Relaxed structures: TiCo2P2

The amount of Fe in TiCo2P2 was varied, by putting it in place of one Co atom in cells of 30, 15 and 10 atoms. In each cell the atoms and the lattice relaxed.

TiCo2P2 (P-3m1), relaxed in vdW-DF2 (VASP):
{"group": "P-3m1", "cell": {"a": 3.702, "c": 5.891}, "sites": [["Co", "2d", "1/3", "2/3", 0.3569], ["P", "2d", "1/3", "2/3", 0.7436], ["Ti", "1a", 0, 0, 0]]}

Fe substituting for Co in TiCo2P2 (P-3m1), 8.33% Fe, relaxed in r2SCAN (VASP):
{"group": "P31m", "cell": {"a": 6.227, "c": 11.457}, "sites": [["Co", "1a", 0, 0, 0.6783], ["Co", "2b", "1/3", "2/3", 0.1787], ["Co", "2b", "1/3", "2/3", 0.6789], ["Co", "3c", 0, 0.3333, 0.821], ["Co", "3c", 0, 0.3338, 0.322], ["Fe", "1a", 0, 0, 0.1787], ["P", "1a", 0, 0, 0.37], ["P", "1a", 0, 0, 0.87], ["P", "2b", "1/3", "2/3", 0.3709], ["P", "2b", "1/3", "2/3", 0.8709], ["P", "3c", 0, 0.331, 0.1298], ["P", "3c", 0, 0.3333, 0.6293], ["Ti", "3c", 0, 0.6647, 0.999], ["Ti", "3c", 0, 0.6659, 0.5002]]}

Fe substituting for Co in TiCo2P2 (P-3m1), 8.33% Fe, relaxed in PBEsol (VASP):
{"group": "P31m", "cell": {"a": 6.204, "c": 11.367}, "sites": [["Co", "1a", 0, 0, 0.678], ["Co", "2b", "1/3", "2/3", 0.1784], ["Co", "2b", "1/3", "2/3", 0.6785], ["Co", "3c", 0, 0.3334, 0.8214], ["Co", "3c", 0, 0.3338, 0.3223], ["Fe", "1a", 0, 0, 0.1782], ["P", "1a", 0, 0, 0.371], ["P", "1a", 0, 0, 0.8709], ["P", "2b", "1/3", "2/3", 0.3719], ["P", "2b", "1/3", "2/3", 0.8718], ["P", "3c", 0, 0.3315, 0.1288], ["P", "3c", 0, 0.3333, 0.6284], ["Ti", "3c", 0, 0.6647, 0.9992], ["Ti", "3c", 0, 0.666, 0.5002]]}

Fe substituting for Co in TiCo2P2 (P-3m1), 8.33% Fe, relaxed in vdW-DF2 (VASP):
{"group": "P31m", "cell": {"a": 6.415, "c": 11.773}, "sites": [["Co", "1a", 0, 0, 0.6778], ["Co", "2b", "1/3", "2/3", 0.1781], ["Co", "2b", "1/3", "2/3", 0.6785], ["Co", "3c", 0, 0.3334, 0.8215], ["Co", "3c", 0, 0.3337, 0.3225], ["Fe", "1a", 0, 0, 0.1785], ["P", "1a", 0, 0, 0.3709], ["P", "1a", 0, 0, 0.8711], ["P", "2b", "1/3", "2/3", 0.3719], ["P", "2b", "1/3", "2/3", 0.8721], ["P", "3c", 0, 0.3306, 0.1288], ["P", "3c", 0, 0.3333, 0.6282], ["Ti", "3c", 0, 0.6647, 0.9989], ["Ti", "3c", 0, 0.6656, 0.5002]]}

Fe substituting for Co in TiCo2P2 (P-3m1), 16.7% Fe, relaxed in r2SCAN (VASP):
{"group": "P31m", "cell": {"a": 6.228, "c": 5.731}, "sites": [["Co", "2b", "1/3", "2/3", 0.6425], ["Co", "3c", 0, 0.6663, 0.3564], ["Fe", "1a", 0, 0, 0.6434], ["P", "1a", 0, 0, 0.2612], ["P", "2b", "1/3", "2/3", 0.2578], ["P", "3c", 0, 0.669, 0.7404], ["Ti", "3c", 0, 0.3359, 0.0015]]}

Fe substituting for Co in TiCo2P2 (P-3m1), 16.7% Fe, relaxed in PBEsol (VASP):
{"group": "P31m", "cell": {"a": 6.208, "c": 5.682}, "sites": [["Co", "2b", "1/3", "2/3", 0.3566], ["Co", "3c", 0, 0.3337, 0.6446], ["Fe", "1a", 0, 0, 0.3555], ["P", "1a", 0, 0, 0.7409], ["P", "2b", "1/3", "2/3", 0.7439], ["P", "3c", 0, 0.3314, 0.2575], ["Ti", "3c", 0, 0.6641, 0.9988]]}

Fe substituting for Co in TiCo2P2 (P-3m1), 16.7% Fe, relaxed in vdW-DF2 (VASP):
{"group": "P31m", "cell": {"a": 6.415, "c": 5.887}, "sites": [["Co", "2b", "1/3", "2/3", 0.6437], ["Co", "3c", 0, 0.6664, 0.3553], ["Fe", "1a", 0, 0, 0.644], ["P", "1a", 0, 0, 0.2594], ["P", "2b", "1/3", "2/3", 0.2556], ["P", "3c", 0, 0.6694, 0.7425], ["Ti", "3c", 0, 0.3363, 0.0016]]}

Fe substituting for Co in TiCo2P2 (P-3m1), 25% Fe, relaxed in r2SCAN (VASP):
10
Lattice="3.5939 0 0 -1.7969 3.1124 0 0 0 11.484" pbc="T T T"
P 1.797 1.037 1.501
Fe 0 2.075 2.056
Co 1.797 1.037 3.712
P 0 2.075 4.256
Ti 0 0 5.752
P 1.797 1.037 7.226
Co 0 2.075 7.792
Co 1.797 1.037 9.423
P 0 2.075 9.992
Ti 0 0 11.452

Fe substituting for Co in TiCo2P2 (P-3m1), 25% Fe, relaxed in PBEsol (VASP):
10
Lattice="3.5828 0 0 -1.7914 3.1028 0 0 0 11.3826" pbc="T T T"
P 1.791 1.034 1.473
Fe 0 2.069 2.032
Co 1.791 1.034 3.684
P 0 2.069 4.23
Ti 0 0 5.7
P 1.791 1.034 7.151
Co 0 2.069 7.718
Co 1.791 1.034 9.347
P 0 2.069 9.913
Ti 0 0 11.356

Fe substituting for Co in TiCo2P2 (P-3m1), 25% Fe, relaxed in vdW-DF2 (VASP):
10
Lattice="3.7014 0 0 -1.8507 3.2055 0 0 0 11.7942" pbc="T T T"
P 1.851 1.068 1.529
Fe 0 2.137 2.107
Co 1.851 1.068 3.818
P 0 2.137 4.381
Ti 0 0 5.907
P 1.851 1.068 7.408
Co 0 2.137 7.998
Co 1.851 1.068 9.685
P 0 2.137 10.278
Ti 0 0 11.759
